Tetragonal Mg2Cd5ZnO8 from first principles

Mg2Cd5ZnO8 was modelled from Mg2Sn5ZnO8 (P4mm; itself made from SnO by substitution) by replacing Sn by Cd.

Structure relaxed by rev-vdW-DF2 in the program VASP. Also run on that structure: r2SCAN+rVV10 (VASP).

Computing times, on virtual CPUs of a shared Intel Xeon server
Method | k-points | One run
rev-vdW-DF2 (VASP) | 8×8×2 | 2.3 min on 12 CPUs
r2SCAN+rVV10 (VASP) | 8×8×2 | 6.1 min on 6 CPUs
TM (VASP) | 8×8×2 | 7.4 min on 4 CPUs
HSE06 (VASP) | 4×4×1 | 6.6 min on 16 CPUs
One run is the wall time to compute the 16-atom cell from scratch, at fixed geometry with those k-points, plus any analysis of its bands, orbitals and charges, which differs between methods.

The cell's proportions changed by 36% as it relaxed. A machine-learned potential finds that this structure, once disturbed, distorts and gains at least 299 meV per atom. The density of states is a broadened average over interpolated bands, and can be 20% or more from the value at the Fermi level itself.

data_Mg2Cd5ZnO8
_symmetry_space_group_name_H-M 'P4mm'
_symmetry_Int_Tables_number 99
_cell_length_a 4.089
_cell_length_b 4.089
_cell_length_c 13.37
_cell_angle_alpha 90
_cell_angle_beta 90
_cell_angle_gamma 90
loop_
_atom_site_label
_atom_site_fract_x
_atom_site_fract_y
_atom_site_fract_z
O1 0 0.5 0.0004
O2 0 0.5 0.2604
O3 0 0.5 0.4984
O4 0 0.5 0.7587
Mg1 0 0 0.2849
Mg2 0.5 0.5 0.4626
Zn1 0 0 0.5246
Cd1 0 0 0.0612
Cd2 0.5 0.5 0.189
Cd3 0.5 0.5 0.6918
Cd4 0 0 0.8208
Cd5 0.5 0.5 0.9293

Method | Formation energy (eV/atom) | Volume per atom (Å³) | Density of states within 0.4 eV of E_F (states/eV per atom)
rev-vdW-DF2 | −1.242 | 13.97 | 0.19
r2SCAN+rVV10 | n/a | n/a | 0.15

It has no band gap in rev-vdW-DF2, and the states at the Fermi level are mainly O p.